Trigonal TiMoSeTe3 from first principles

The starting structure is that of MoTe2 (P6_3/mmc), with 1/2 of the Mo replaced by Ti and 1/4 of the Te replaced by Se in one ordered arrangement.

Method
The geometry is from rev-vdW-DF2 (Quantum ESPRESSO, 40 Ry cutoff) under symmetry constraints.

Computing times, on virtual CPUs of a shared server
Method | k-points | One run
rev-vdW-DF2 (Quantum ESPRESSO) | 13×13×3 | 3.3 min on 8 CPUs
One run is the wall time to compute the 6-atom cell from scratch, at fixed geometry with those k-points, plus any analysis of its bands, orbitals and charges, which differs between methods.

The density of states is a broadened average over interpolated bands, and can be 20% or more from the value at the Fermi level itself.

Structure
The crystal is trigonal (P3m1). Its primitive cell in JSON:
{"lattice_angstrom": [[1.773, 0.0, 3.0709], [1.773, 0.0, -3.0709], [0.0, 13.7626, 0.0]], "species": ["Ti", "Se", "Mo", "Te", "Te", "Te"], "fractional": [[0.3333, 0.6667, 0.7457], [0.3333, 0.6667, 0.3748], [0.6667, 0.3333, 0.2606], [0.6667, 0.3333, 0.8802], [0.6667, 0.3333, 0.6115], [0.3333, 0.6667, 0.1271]]}

Properties
Formation energy (eV/atom): rev-vdW-DF2 gives −0.477
Volume per atom (Å³): rev-vdW-DF2 gives 24.98
Density of states at E_F (states/eV per atom): rev-vdW-DF2 gives 0.36

It has no band gap in rev-vdW-DF2, and the states at the Fermi level are mainly Ti d and Te p.